Relaxed structures: Ti2N2O

Biaxial strain was applied to Ti2N2O in the (010) plane. Positive strain is tensile. Indices refer to the conventional cell of the ordered crystal (Cmc21). The atoms and the rest of the lattice relaxed, so that the only stress is the imposed one.

Ti2N2O (Cmc21), -1.5% biaxial strain in the (010) plane, relaxed in PBEsol (VASP):
{"group": "Cmc2_1", "cell": {"a": 9.874, "b": 6.103, "c": 5.345}, "sites": [["N", "8b", 0.2238, 0.1155, 0.6114], ["O", "4a", 0, 0.1993, 0.2303], ["Ti", "8b", 0.1791, 0.1527, 0.2697]]}

Ti2N2O (Cmc21), -0.75% biaxial strain in the (010) plane, relaxed in PBEsol (VASP):
{"group": "Cmc2_1", "cell": {"a": 9.949, "b": 6.045, "c": 5.386}, "sites": [["N", "8b", 0.2258, 0.1124, 0.6083], ["O", "4a", 0, 0.197, 0.2353], ["Ti", "8b", 0.1788, 0.1545, 0.2704]]}

Ti2N2O (Cmc21), +0.75% biaxial strain in the (010) plane, relaxed in PBEsol (VASP):
{"group": "Cmc2_1", "cell": {"a": 10.1, "b": 5.912, "c": 5.467}, "sites": [["N", "8b", 0.2285, 0.1048, 0.6024], ["O", "4a", 0, 0.1958, 0.2442], ["Ti", "8b", 0.1779, 0.16, 0.2718]]}

Ti2N2O (Cmc21), +1.5% biaxial strain in the (010) plane, relaxed in PBEsol (VASP):
{"group": "Cmc2_1", "cell": {"a": 10.175, "b": 5.833, "c": 5.508}, "sites": [["N", "8b", 0.2297, 0.0991, 0.4009], ["O", "4a", 0, 0.1974, 0.7513], ["Ti", "8b", 0.1775, 0.1645, 0.7271]]}

Ti2N2O (Cmc21), +1.5% biaxial strain in the (010) plane, other dimensions held, relaxed in PBEsol (VASP):
{"group": "Cmc2_1", "cell": {"a": 10.175, "b": 5.981, "c": 5.508}, "sites": [["N", "8b", 0.23, 0.108, 0.6019], ["O", "4a", 0, 0.1844, 0.2475], ["Ti", "8b", 0.1783, 0.1553, 0.2708]]}
